Relaxed structures: Nb3CN2

One point defect at a time was put into Nb3CN2: N vacancy; N interstitial; B interstitial. The perfect cell has 24 atoms. Its lattice was held, and the atoms relaxed.

A neutral N vacancy in Nb3CN2 (P-6m2), 24-atom cell, relaxed in PBE (VASP):
{"group": "P3m1", "cell": {"a": 5.982, "c": 8.611}, "sites": [["C", "1a", 0, 0, 0.498], ["C", "3d", 0.501, 0.0021, 0.5003], ["N", "1a", 0, 0, 0.8385], ["N", "3d", 0.5005, 0.0009, 0.8365], ["N", "3d", 0.501, 0.0021, 0.163], ["Nb", "1b", "1/3", "2/3", 0.0007], ["Nb", "1b", "1/3", "2/3", 0.3338], ["Nb", "1b", "1/3", "2/3", 0.6656], ["Nb", "3d", 0.3315, 0.1658, 0.6651], ["Nb", "3d", 0.3369, 0.1685, 0.3369], ["Nb", "3d", 0.3373, 0.1686, 0.9983]]}

A neutral N interstitial in Nb3CN2 (P-6m2), 24-atom cell, relaxed in PBE (VASP):
{"group": "Amm2", "cell": {"a": 8.611, "b": 5.982, "c": 10.362}, "sites": [["C", "2a", 0, 0, 0.0512], ["C", "2a", 0, 0, 0.5038], ["C", "4d", 0, 0.2471, 0.254], ["N", "2a", 0, 0, 0.9276], ["N", "4c", 0.3366, 0, 0.0084], ["N", "4c", 0.3385, 0, 0.5084], ["N", "8f", 0.3387, 0.2476, 0.7593], ["Nb", "2b", 0.5, 0, 0.1744], ["Nb", "2b", 0.5, 0, 0.6759], ["Nb", "4c", 0.1657, 0, 0.6703], ["Nb", "4c", 0.1736, 0, 0.186], ["Nb", "4e", 0.5, 0.2485, 0.9257], ["Nb", "8f", 0.1699, 0.2461, 0.4228]]}

A neutral B interstitial in Nb3CN2 (P-6m2), 24-atom cell, relaxed in PBE (VASP):
{"group": "P-6m2", "cell": {"a": 5.982, "c": 8.611}, "sites": [["B", "1b", 0, 0, 0.5], ["C", "1d", "1/3", "2/3", 0.5], ["C", "3k", 0.3235, 0.1617, 0.5], ["N", "2h", "1/3", "2/3", 0.1611], ["N", "6n", 0.3343, 0.1671, 0.1627], ["Nb", "1e", "2/3", "1/3", 0], ["Nb", "2i", "2/3", "1/3", 0.3316], ["Nb", "3j", 0.1661, 0.3322, 0], ["Nb", "6n", 0.1708, 0.3416, 0.3292]]}
